Crystal record: PbCdSn2Se4 (Cmme)

PbCdSn2Se4 was derived from PbCdSn2S4 (I4/mmm; itself made from PbS by substitution) by replacing S by Se, then rearranging the Sn and Pb atoms into a pattern of space group Cmme.

We optimised the atoms and lattice with plane-wave PBEsol in VASP, keeping the symmetry. For comparison we relaxed it with the machine-learned potential PET-MAD-S 1.6.

Computing times, on virtual CPUs of a shared Intel Xeon server
Method | k-points | One run
PBEsol (VASP) | 5×5×4 | not given
r2SCAN (GPAW) | 5×5×4 | 33 min on 8 CPUs
TM (VASP) | 5×5×4 | not given
HSE06 (VASP) | 3×3×2 | not given
PET-MAD-S 1.6 | n/a | under 1 s on 1 CPU
One run is the wall time to compute the 16-atom cell from scratch, at fixed geometry with those k-points, plus any analysis of its bands, orbitals and charges, which differs between methods.

A machine-learned potential finds that this structure, once disturbed, distorts and gains at least 9 meV per atom.

data_PbCdSn2Se4
_symmetry_space_group_name_H-M 'Cmme'
_symmetry_Int_Tables_number 67
_cell_length_a 8.387
_cell_length_b 11.762
_cell_length_c 8.406
_cell_angle_alpha 90
_cell_angle_beta 90
_cell_angle_gamma 90
loop_
_atom_site_label
_atom_site_fract_x
_atom_site_fract_y
_atom_site_fract_z
Se1 0 0.0107 0.7437
Se2 0.25 0.25 0.5
Se3 0.25 0.25 0
Cd1 0 0.25 0.749
Sn1 0.25 0 0.5
Pb1 0.25 0 0
Sn2 0 0.25 0.2508

Cd has 6 Se at 2.81 to 2.97 Å; Sn has 6 Se at 2.93 to 3.07 Å; Pb has 6 Se at 2.94 to 3.01 Å.

Property | PBEsol | PET-MAD-S 1.6
Formation energy (eV/atom) | −0.455 | −0.521
Volume per atom (Å³) | 25.91 | 26.85
Bulk modulus (GPa) | n/a | 52

It has no band gap in PBEsol.

At 0 K, PET-MAD-S 1.6 finds it unstable, with imaginary vibration at the zone centre (down to 74i cm⁻¹). In PBEsol another ordering, of space group Fmmm, lies 7 meV/atom lower.